Relaxed structures: HfS2

Biaxial strain was applied to HfS2 in the (111) plane. Positive strain is tensile. The atoms and the rest of the lattice relaxed, so that the only stress is the imposed one.

HfS2 (Fd-3m), -2% biaxial strain in the (111) plane, relaxed in PBE (VASP):
{"group": "R-3m", "cell": {"a": 7.192, "c": 18.118}, "sites": [["Hf", "3b", 0, 0, 0.5], ["Hf", "9e", 0, 0.5, 0], ["S", "6c", 0, 0, 0.2531], ["S", "18h", 0.005, 0.5025, 0.2509]]}

HfS2 (Fd-3m), -1% biaxial strain in the (111) plane, relaxed in PBE (VASP):
{"group": "R-3m", "cell": {"a": 7.265, "c": 18.047}, "sites": [["Hf", "3a", 0, 0, 0], ["Hf", "9d", 0, 0.5, 0.5], ["S", "6c", 0, 0, 0.2465], ["S", "18h", 0.0078, 0.5039, 0.7511]]}

HfS2 (Fd-3m), +1% biaxial strain in the (111) plane, relaxed in PBE (VASP):
{"group": "R-3m", "cell": {"a": 7.412, "c": 17.905}, "sites": [["Hf", "3b", 0, 0, 0.5], ["Hf", "9e", 0, 0.5, 0], ["S", "6c", 0, 0, 0.2543], ["S", "18h", 0.0132, 0.5066, 0.2515]]}

HfS2 (Fd-3m), +2% biaxial strain in the (111) plane, relaxed in PBE (VASP):
{"group": "R-3m", "cell": {"a": 7.485, "c": 17.832}, "sites": [["Hf", "3b", 0, 0, 0.5], ["Hf", "9e", 0, 0.5, 0], ["S", "6c", 0, 0, 0.2547], ["S", "18h", 0.0159, 0.5079, 0.2518]]}

HfS2 (Fd-3m), +2% biaxial strain in the (111) plane, other dimensions held, relaxed in PBE (VASP):
{"group": "R-3m", "cell": {"a": 7.485, "c": 17.976}, "sites": [["Hf", "3b", 0, 0, 0.5], ["Hf", "9e", 0, 0.5, 0], ["S", "6c", 0, 0, 0.2554], ["S", "18h", 0.0167, 0.5084, 0.2519]]}
